Monoclinic MnCoGe2O6 from first principles

The starting structure is that of MnSiO3 (C2/c), with the Mn on one of its sites replaced by Co, and Si replaced by Ge.

Method
VASP relaxed the atoms and the lattice in PBE+U, with PBE PAW potentials (O, Mn_pv, Co, Ge_d), a 520 eV cutoff, Gaussian smearing of 0.05 eV, U = 3.9 eV on Mn d, U = 3.32 eV on Co d and 4×4×5 k-points along the computed cell's own vectors. r2SCAN was run once at that geometry, with no U, from the same starting spins. The spins are collinear and spin–orbit coupling is left out, so no moment has an orbital part. An atom's moment is the part within a sphere round it, so the atoms' moments needn't add up to the cell's. In a test, such moments on V to Ni lay typically 0.2 to 0.4 μB from measured ordered moments. In a test, a search of spin orders like the one below ended with antiparallel spins for three in four known antiferromagnets, and with parallel ones for seven in eight ferromagnets.

Computing times, on virtual CPUs of a shared Intel Xeon server
Method | k-points | Work | Runs | Total CPU time
PBE+U (VASP) | 4×4×5 | 1 cell of 20 atoms, relaxed | 4 | 3.2 h
r2SCAN (VASP) | 4×4×5 | 1 cell of 20 atoms, fixed geometry | 1 | 62 min
A total includes any relaxation, mostly from another method's geometry, and further runs for band edges, spin states, other properties or references, whose cells and meshes can differ.

The PBE+U formation energy is against the pure elements, each relaxed by the same method but with no U on Mn or Co. It includes the fitted corrections of Wang et al. (2021) that the Materials Project uses: −0.687 eV for each O, −1.668 eV for each Mn and −1.638 eV for each Co. In a test on known compounds, such values lay typically 0.05 eV per atom from measured enthalpies, and over 0.18 in one case of ten. It doesn't show whether the crystal is stable against other compounds.

Structure
The crystal is monoclinic (C2/c). Its 20-atom cell in fractional coordinates:
a, b, c = 6.759, 6.759, 5.334 Å; α, β, γ = 98.87°, 98.87°, 85.62°
O 0.2957 0.4214 0.9162
O 0.5786 0.7043 0.5838
O 0.7043 0.5786 0.0838
O 0.4214 0.2957 0.4162
O 0.6235 0.1341 0.8703
O 0.8659 0.3765 0.6297
O 0.3765 0.8659 0.1297
O 0.1341 0.6235 0.3703
O 0.2026 0.027 0.6323
O 0.973 0.7974 0.8677
O 0.7974 0.973 0.3677
O 0.027 0.2026 0.1323
Mn 0.7267 0.2733 0.25
Mn 0.2733 0.7267 0.75
Co 0.0951 0.9049 0.25
Co 0.9049 0.0951 0.75
Ge 0.3902 0.2037 0.7112
Ge 0.7963 0.6098 0.7888
Ge 0.6098 0.7963 0.2888
Ge 0.2037 0.3902 0.2112

Spin moments in μB, in the same order of atoms:
PBE+U: 0.02 0.02 0.02 0.02 0.05 0.05 0.05 0.05 0.07 0.07 0.07 0.07 4.63 4.63 2.75 2.75 0.03 0.03 0.03 0.03
r2SCAN: 0.03 0.03 0.03 0.03 0.07 0.07 0.07 0.07 0.11 0.11 0.11 0.11 4.56 4.56 2.70 2.70 0.03 0.03 0.03 0.03

Results
Net spin moment of the 20-atom cell: PBE+U gives 16.00 μB, r2SCAN gives 16.00 μB
Formation energy: PBE+U gives −1.958 eV/atom
Volume: PBE+U gives 11.88 Å³ per atom

In PBE+U the state given has parallel spins, and a gap at the computed k-points. Its spins started with sizes of 5 μB on Mn and 4 μB on Co. The crystal was first relaxed from a start with parallel spins, and two other patterns of signs were then tried at that geometry. The first state is the one given. The nearest other had antiparallel spins that don't cancel, with a net moment of 4.00 μB for this cell, and lay 54 meV per atom of Co or Mn above it. An order that wasn't tried may lie lower. The relaxation kept the symmetry of the atoms and their starting spins. Any distortions of under 0.02 Å were then averaged out.